Relaxed structures: Ta2Se

In Ta2Se, one Se atom in 8 was replaced by S, Br or Te. All runs used one cell of 24 atoms, in which the atoms and the lattice relaxed.

Ta2Se (P4/nmm), relaxed in PBE+D3(BJ) (GPAW):
{"group": "P4/nmm", "origin": 2, "cell": {"a": 3.365, "c": 9.603}, "sites": [["Se", "2c", 0.25, 0.25, 0.3738], ["Ta", "2c", 0.25, 0.25, 0.0787], ["Ta", "2c", 0.25, 0.25, 0.7504]]}

S substituting for Se in Ta2Se (P4/nmm), 1 in 8, relaxed in r2SCAN+D3(BJ) (VASP):
{"group": "I4mm", "cell": {"a": 6.717, "c": 19.735}, "sites": [["S", "2a", 0, 0, 0.5776], ["Se", "2a", 0, 0, 0.0684], ["Se", "4b", 0, 0.5, 0.0662], ["Se", "8c", 0.2494, 0.2494, 0.4323], ["Ta", "2a", 0, 0, 0.2106], ["Ta", "2a", 0, 0, 0.3706], ["Ta", "2a", 0, 0, 0.7121], ["Ta", "2a", 0, 0, 0.8717], ["Ta", "4b", 0, 0.5, 0.2107], ["Ta", "4b", 0, 0.5, 0.3711], ["Ta", "8c", 0.2472, 0.2472, 0.6276], ["Ta", "8c", 0.2497, 0.2497, 0.2883]]}

S substituting for Se in Ta2Se (P4/nmm), 1 in 8, relaxed in PBE+D3(BJ) (GPAW):
{"group": "I4mm", "cell": {"a": 6.714, "c": 19.094}, "sites": [["S", "2a", 0, 0, 0.5721], ["Se", "2a", 0, 0, 0.0623], ["Se", "4b", 0, 0.5, 0.0608], ["Se", "8c", 0.2487, 0.2487, 0.4382], ["Ta", "2a", 0, 0, 0.2094], ["Ta", "2a", 0, 0, 0.3746], ["Ta", "2a", 0, 0, 0.711], ["Ta", "2a", 0, 0, 0.8764], ["Ta", "4b", 0, 0.5, 0.2097], ["Ta", "4b", 0, 0.5, 0.3754], ["Ta", "8c", 0.2473, 0.2473, 0.6231], ["Ta", "8c", 0.2498, 0.2498, 0.2893]]}

Br substituting for Se in Ta2Se (P4/nmm), 1 in 8, relaxed in r2SCAN+D3(BJ) (VASP):
{"group": "I4mm", "cell": {"a": 6.694, "c": 20.888}, "sites": [["Br", "2a", 0, 0, 0.5404], ["Se", "2a", 0, 0, 0.0772], ["Se", "4b", 0, 0.5, 0.0789], ["Se", "8c", 0.2478, 0.2478, 0.9251], ["Ta", "2a", 0, 0, 0.2128], ["Ta", "2a", 0, 0, 0.3679], ["Ta", "2a", 0, 0, 0.7148], ["Ta", "2a", 0, 0, 0.8658], ["Ta", "4b", 0, 0.5, 0.215], ["Ta", "4b", 0, 0.5, 0.3665], ["Ta", "8c", 0.2416, 0.2416, 0.6369], ["Ta", "8c", 0.2486, 0.2486, 0.2881]]}

Br substituting for Se in Ta2Se (P4/nmm), 1 in 8, relaxed in PBE+D3(BJ) (GPAW):
{"group": "I4mm", "cell": {"a": 6.696, "c": 20.066}, "sites": [["Br", "2a", 0, 0, 0.5409], ["Se", "2a", 0, 0, 0.0705], ["Se", "4b", 0, 0.5, 0.0711], ["Se", "8c", 0.2466, 0.2466, 0.9315], ["Ta", "2a", 0, 0, 0.2118], ["Ta", "2a", 0, 0, 0.3735], ["Ta", "2a", 0, 0, 0.7133], ["Ta", "2a", 0, 0, 0.8693], ["Ta", "4b", 0, 0.5, 0.2133], ["Ta", "4b", 0, 0.5, 0.3708], ["Ta", "8c", 0.243, 0.243, 0.6321], ["Ta", "8c", 0.2486, 0.2486, 0.289]]}

Te substituting for Se in Ta2Se (P4/nmm), 1 in 8, relaxed in r2SCAN+D3(BJ) (VASP):
{"group": "I4mm", "cell": {"a": 6.754, "c": 20.16}, "sites": [["Se", "2a", 0, 0, 0.0706], ["Se", "4b", 0, 0.5, 0.0738], ["Se", "8c", 0.2485, 0.2485, 0.9284], ["Ta", "2a", 0, 0, 0.2131], ["Ta", "2a", 0, 0, 0.3702], ["Ta", "2a", 0, 0, 0.7114], ["Ta", "2a", 0, 0, 0.8675], ["Ta", "4b", 0, 0.5, 0.2132], ["Ta", "4b", 0, 0.5, 0.3688], ["Ta", "8c", 0.2477, 0.2477, 0.1326], ["Ta", "8c", 0.25, 0.25, 0.2882], ["Te", "2a", 0, 0, 0.5584]]}

Te substituting for Se in Ta2Se (P4/nmm), 1 in 8, relaxed in PBE+D3(BJ) (GPAW):
{"group": "I4mm", "cell": {"a": 6.749, "c": 19.527}, "sites": [["Se", "2a", 0, 0, 0.0653], ["Se", "4b", 0, 0.5, 0.0676], ["Se", "8c", 0.2475, 0.2475, 0.9338], ["Ta", "2a", 0, 0, 0.2123], ["Ta", "2a", 0, 0, 0.3747], ["Ta", "2a", 0, 0, 0.7106], ["Ta", "2a", 0, 0, 0.8712], ["Ta", "4b", 0, 0.5, 0.2122], ["Ta", "4b", 0, 0.5, 0.3728], ["Ta", "8c", 0.2476, 0.2476, 0.1287], ["Ta", "8c", 0.2499, 0.2499, 0.2891], ["Te", "2a", 0, 0, 0.5537]]}
